LuZrZn6 (P-6m2)

LuZrZn6 was derived from YZrZn6 (P-6m2) by replacing Y by Lu.

How was it computed?
The geometry is from r2SCAN (our DFT code, 500 eV cutoff) under symmetry constraints. Values from PBEsol (our DFT code) and the machine-learned potential MACE-MPA-0 follow a separate relaxation.

Computing times, on virtual CPUs of a shared AMD EPYC server
Method | k-points | One run
r2SCAN (our DFT code) | 8×8×9 | 84 s on 1 CPU
r2SCAN (VASP) | 8×8×9 | not given
PBEsol (our DFT code) | 8×8×9 | 44 s on 1 CPU
OFR2 (VASP) | 8×8×9 | not given
r2SCAN+D3(BJ)-ATM (our DFT code) | 8×8×9 | 2.4 min on 1 CPU
HSE06 (our DFT code) | 7×7×7 | 56 s on 8 CPUs
HISS+SOC (our DFT code) | 7×7×7 | 3.6 min on 16 CPUs
MACE-MPA-0 | n/a | under 1 s on 1 CPU
One run is the wall time to compute the 8-atom cell from scratch, at fixed geometry with those k-points, plus any analysis of its bands, orbitals and charges, which differs between methods.

The density of states is a broadened average over interpolated bands, and can be 20% or more from the value at the Fermi level itself.

Where are the atoms?
{"space_group": "P-6m2 (No. 187)", "abc_angstrom": [5.935, 5.935, 4.34], "angles": [90, 90, 120], "sites": [["Zn", "3j", 0.1776, 0.3551, 0], ["Zn", "3k", 0.0265, 0.5132, 0.5], ["Lu", "1e", 0.6667, 0.3333, 0], ["Zr", "1b", 0, 0, 0.5]]}

What does the calculation predict?
Method | Formation energy (eV/atom) | Volume per atom (Å³) | Density of states at E_F (states/eV per atom) | Highest phonon at Γ (cm⁻¹)
r2SCAN | −0.312 | 16.55 | 0.38 | n/a
PBEsol | −0.290 | 16.20 | 0.39 | 224
MACE-MPA-0 | −0.278 | 17.24 | n/a | 182

It has no band gap in r2SCAN, and the states at the Fermi level are mainly Zr d and Zn p. It has none in HSE06 or HISS+SOC either.

What is known of its stability?
At 0 K, PBEsol finds it unstable against strain.